Relaxed structures: SnSi3C4

One point defect at a time was put into SnSi3C4: C vacancy; C-on-Si antisite; Sn interstitial. The perfect cell has 32 atoms. Its lattice was held, and the atoms relaxed.

A neutral C vacancy in SnSi3C4 (P-43m), 32-atom cell, spin-polarized, relaxed in PBE (VASP):
{"group": "R3m", "cell": {"a": 12.871, "c": 7.882}, "sites": [["C", "9b", 0.0017, 0.5009, 0.0186], ["C", "9b", 0.0864, 0.1727, 0.6669], ["C", "9b", 0.1531, 0.0765, 0.3192], ["C", "18c", 0.0841, 0.4047, 0.657], ["Si", "9b", 0.0818, 0.1636, 0.4177], ["Si", "9b", 0.1809, 0.0905, 0.0748], ["Si", "18c", 0.0862, 0.4175, 0.4148], ["Sn", "3a", 0, 0, 0.8143], ["Sn", "9b", 0.0007, 0.5003, 0.7483]]}

A neutral C-on-Si antisite in SnSi3C4 (P-43m), 32-atom cell, relaxed in PBE (VASP):
{"group": "I-42m", "cell": {"a": 9.101, "c": 9.101}, "sites": [["C", "2a", 0, 0, 0], ["C", "8i", 0.1026, 0.1026, 0.8821], ["C", "8i", 0.1167, 0.1167, 0.3657], ["C", "16j", 0.115, 0.3811, 0.6363], ["Si", "2b", 0, 0, 0.5], ["Si", "4c", 0, 0.5, 0], ["Si", "16j", 0.0027, 0.2463, 0.2456], ["Sn", "8i", 0.247, 0.247, 0.9991]]}

A neutral Sn interstitial in SnSi3C4 (P-43m), 32-atom cell, spin-polarized, relaxed in PBE (VASP):
{"group": "Fmm2", "cell": {"a": 12.871, "b": 12.871, "c": 9.101}, "sites": [["C", "8c", 0, 0.114, 0.6462], ["C", "8c", 0, 0.1415, 0.1859], ["C", "8d", 0.1202, 0, 0.3802], ["C", "8d", 0.1427, 0, 0.8161], ["C", "16e", 0.1378, 0.2458, 0.8781], ["C", "16e", 0.2406, 0.1394, 0.1346], ["Si", "4a", 0, 0, 0.5028], ["Si", "4a", 0, 0, 0.8073], ["Si", "8b", 0.25, 0.25, 0.006], ["Si", "16e", 0.1277, 0.1294, 0.2706], ["Si", "16e", 0.1378, 0.1326, 0.7427], ["Sn", "4a", 0, 0, 0.072], ["Sn", "8c", 0, 0.2441, 0.0053], ["Sn", "8d", 0.2384, 0, 0.0097]]}
